Relaxed structures: GeS

Sheets with different numbers of (100) layers were taken from layered GeS, stacked as in the bulk. Each sheet stands free in vacuum, and its atoms and in-plane lattice relaxed.

A sheet of GeS (Pnma), 3 layers, relaxed in rev-vdW-DF2 (Quantum ESPRESSO):
12
Lattice="3.6612 0 0 0 4.3308 0 0 0 26.2511" pbc="T T F"
Ge 2.746 3.791 6.562
S 0.915 2.172 6.811
S 2.746 4.327 8.927
Ge 0.915 1.617 9.19
Ge 2.746 2.707 11.786
S 0.915 4.313 12.074
S 2.746 2.148 14.177
Ge 0.915 0.542 14.465
Ge 2.746 3.782 17.061
S 0.915 2.162 17.325
S 2.746 0.007 19.44
Ge 0.915 1.625 19.689
